Relaxed structures: FeIr2Zn

In FeIr2Zn, one Zn atom in 8 was replaced by Al, Cd or In. All runs used one cell of 32 atoms, in which the atoms and the lattice relaxed.

Al substituting for Zn in FeIr2Zn (P4/mmm), 1 in 8, spin-polarized, relaxed in PBEsol:
{"group": "I4/mmm", "cell": {"a": 7.709, "c": 14.119}, "sites": [["Al", "2a", 0, 0, 0], ["Fe", "4d", 0, 0.5, 0.25], ["Fe", "4e", 0, 0, 0.2495], ["Fe", "8f", 0.25, 0.25, 0.25], ["Ir", "16n", 0, 0.2493, 0.1303], ["Ir", "16n", 0, 0.2499, 0.3673], ["Zn", "2b", 0, 0, 0.5], ["Zn", "4c", 0, 0.5, 0], ["Zn", "8h", 0.2471, 0.2471, 0.5]]}

Cd substituting for Zn in FeIr2Zn (P4/mmm), 1 in 8, spin-polarized, relaxed in PBEsol:
{"group": "I4/mmm", "cell": {"a": 7.684, "c": 14.385}, "sites": [["Cd", "2a", 0, 0, 0], ["Fe", "4d", 0, 0.5, 0.25], ["Fe", "4e", 0, 0, 0.2498], ["Fe", "8f", 0.25, 0.25, 0.25], ["Ir", "16n", 0, 0.2496, 0.3671], ["Ir", "16n", 0, 0.2531, 0.1351], ["Zn", "2b", 0, 0, 0.5], ["Zn", "4c", 0, 0.5, 0], ["Zn", "8h", 0.2465, 0.2465, 0.5]]}

In substituting for Zn in FeIr2Zn (P4/mmm), 1 in 8, spin-polarized, relaxed in PBEsol:
{"group": "I4/mmm", "cell": {"a": 7.709, "c": 14.335}, "sites": [["Fe", "4d", 0, 0.5, 0.25], ["Fe", "4e", 0, 0, 0.2497], ["Fe", "8f", 0.25, 0.25, 0.25], ["In", "2a", 0, 0, 0], ["Ir", "16n", 0, 0.2494, 0.3667], ["Ir", "16n", 0, 0.2532, 0.1344], ["Zn", "2b", 0, 0, 0.5], ["Zn", "4c", 0, 0.5, 0], ["Zn", "8h", 0.2437, 0.2437, 0.5]]}
